Relaxed structures: Sc2CrH6

In Sc2CrH6, one Cr atom in 4 was replaced by V, Mn or Mo. All runs used one cell of 36 atoms, in which the atoms and the lattice relaxed.

Sc2CrH6 (Fm-3m), relaxed in r2SCAN+rVV10 (our DFT code):
{"group": "Fm-3m", "cell": {"a": 6.522}, "sites": [["Cr", "4a", 0, 0, 0], ["H", "24e", 0, 0, 0.2571], ["Sc", "8c", 0.25, 0.25, 0.25]]}

Sc2CrH6 (Fm-3m), relaxed in MS0 (VASP):
{"group": "Fm-3m", "cell": {"a": 6.547}, "sites": [["Cr", "4a", 0, 0, 0], ["H", "24e", 0, 0, 0.2582], ["Sc", "8c", 0.25, 0.25, 0.25]]}

V substituting for Cr in Sc2CrH6 (Fm-3m), 1 in 4, spin-polarized, relaxed in r2SCAN (our DFT code):
{"group": "Pm-3m", "cell": {"a": 6.574}, "sites": [["Cr", "3c", 0, 0.5, 0.5], ["H", "6e", 0, 0, 0.2645], ["H", "6f", 0.2555, 0.5, 0.5], ["H", "12h", 0, 0.245, 0.5], ["Sc", "8g", 0.2515, 0.2515, 0.2515], ["V", "1a", 0, 0, 0]]}

V substituting for Cr in Sc2CrH6 (Fm-3m), 1 in 4, spin-polarized, relaxed in PBEsol (our DFT code):
{"group": "Pm-3m", "cell": {"a": 6.514}, "sites": [["Cr", "3c", 0, 0.5, 0.5], ["H", "6e", 0, 0, 0.2678], ["H", "6f", 0.2582, 0.5, 0.5], ["H", "12h", 0, 0.2421, 0.5], ["Sc", "8g", 0.251, 0.251, 0.251], ["V", "1a", 0, 0, 0]]}

V substituting for Cr in Sc2CrH6 (Fm-3m), 1 in 4, spin-polarized, relaxed in r2SCAN+rVV10 (our DFT code):
{"group": "Pm-3m", "cell": {"a": 6.556}, "sites": [["Cr", "3c", 0, 0.5, 0.5], ["H", "6e", 0, 0, 0.2652], ["H", "6f", 0.2562, 0.5, 0.5], ["H", "12h", 0, 0.2442, 0.5], ["Sc", "8g", 0.2515, 0.2515, 0.2515], ["V", "1a", 0, 0, 0]]}

V substituting for Cr in Sc2CrH6 (Fm-3m), 1 in 4, spin-polarized, relaxed in MS0 (VASP):
{"group": "Pm-3m", "cell": {"a": 6.584}, "sites": [["Cr", "3c", 0, 0.5, 0.5], ["H", "6e", 0, 0, 0.2651], ["H", "6f", 0.2574, 0.5, 0.5], ["H", "12h", 0, 0.2431, 0.5], ["Sc", "8g", 0.2516, 0.2516, 0.2516], ["V", "1a", 0, 0, 0]]}

Mn substituting for Cr in Sc2CrH6 (Fm-3m), 1 in 4, spin-polarized, relaxed in r2SCAN (our DFT code):
{"group": "Pm-3m", "cell": {"a": 6.527}, "sites": [["Cr", "3c", 0, 0.5, 0.5], ["H", "6e", 0, 0, 0.2478], ["H", "6f", 0.2569, 0.5, 0.5], ["H", "12h", 0, 0.2429, 0.5], ["Mn", "1a", 0, 0, 0], ["Sc", "8g", 0.2514, 0.2514, 0.2514]]}

Mn substituting for Cr in Sc2CrH6 (Fm-3m), 1 in 4, spin-polarized, relaxed in PBEsol (our DFT code):
{"group": "Pm-3m", "cell": {"a": 6.471}, "sites": [["Cr", "3c", 0, 0.5, 0.5], ["H", "6e", 0, 0, 0.2505], ["H", "6f", 0.2596, 0.5, 0.5], ["H", "12h", 0, 0.2402, 0.5], ["Mn", "1a", 0, 0, 0], ["Sc", "8g", 0.2513, 0.2513, 0.2513]]}

Mn substituting for Cr in Sc2CrH6 (Fm-3m), 1 in 4, spin-polarized, relaxed in r2SCAN+rVV10 (our DFT code):
{"group": "Pm-3m", "cell": {"a": 6.509}, "sites": [["Cr", "3c", 0, 0.5, 0.5], ["H", "6e", 0, 0, 0.2486], ["H", "6f", 0.2577, 0.5, 0.5], ["H", "12h", 0, 0.2421, 0.5], ["Mn", "1a", 0, 0, 0], ["Sc", "8g", 0.2514, 0.2514, 0.2514]]}

Mn substituting for Cr in Sc2CrH6 (Fm-3m), 1 in 4, spin-polarized, relaxed in MS0 (VASP):
{"group": "Pm-3m", "cell": {"a": 6.529}, "sites": [["Cr", "3c", 0, 0.5, 0.5], ["H", "6e", 0, 0, 0.2508], ["H", "6f", 0.2589, 0.5, 0.5], ["H", "12h", 0, 0.2409, 0.5], ["Mn", "1a", 0, 0, 0], ["Sc", "8g", 0.2512, 0.2512, 0.2512]]}

Mo substituting for Cr in Sc2CrH6 (Fm-3m), 1 in 4, relaxed in r2SCAN (our DFT code):
{"group": "Pm-3m", "cell": {"a": 6.599}, "sites": [["Cr", "3c", 0, 0.5, 0.5], ["H", "6e", 0, 0, 0.2724], ["H", "6f", 0.2549, 0.5, 0.5], ["H", "12h", 0, 0.246, 0.5], ["Mo", "1a", 0, 0, 0], ["Sc", "8g", 0.2523, 0.2523, 0.2523]]}

Mo substituting for Cr in Sc2CrH6 (Fm-3m), 1 in 4, relaxed in PBEsol (our DFT code):
{"group": "Pm-3m", "cell": {"a": 6.539}, "sites": [["Cr", "3c", 0, 0.5, 0.5], ["H", "6e", 0, 0, 0.2759], ["H", "6f", 0.2576, 0.5, 0.5], ["H", "12h", 0, 0.2431, 0.5], ["Mo", "1a", 0, 0, 0], ["Sc", "8g", 0.2522, 0.2522, 0.2522]]}

Mo substituting for Cr in Sc2CrH6 (Fm-3m), 1 in 4, relaxed in r2SCAN+rVV10 (our DFT code):
{"group": "Pm-3m", "cell": {"a": 6.58}, "sites": [["Cr", "3c", 0, 0.5, 0.5], ["H", "6e", 0, 0, 0.2732], ["H", "6f", 0.2557, 0.5, 0.5], ["H", "12h", 0, 0.2452, 0.5], ["Mo", "1a", 0, 0, 0], ["Sc", "8g", 0.2523, 0.2523, 0.2523]]}

Mo substituting for Cr in Sc2CrH6 (Fm-3m), 1 in 4, relaxed in MS0 (VASP):
{"group": "Pm-3m", "cell": {"a": 6.608}, "sites": [["Cr", "3c", 0, 0.5, 0.5], ["H", "6e", 0, 0, 0.2722], ["H", "6f", 0.2568, 0.5, 0.5], ["H", "12h", 0, 0.244, 0.5], ["Mo", "1a", 0, 0, 0], ["Sc", "8g", 0.2524, 0.2524, 0.2524]]}

Mo substituting for Cr in Sc2CrH6 (Fm-3m), 1 in 4, relaxed in HSE06 (our DFT code):
{"group": "Pm-3m", "cell": {"a": 6.57}, "sites": [["Cr", "3c", 0, 0.5, 0.5], ["H", "6e", 0, 0, 0.2732], ["H", "6f", 0.2567, 0.5, 0.5], ["H", "12h", 0, 0.2441, 0.5], ["Mo", "1a", 0, 0, 0], ["Sc", "8g", 0.2525, 0.2525, 0.2525]]}
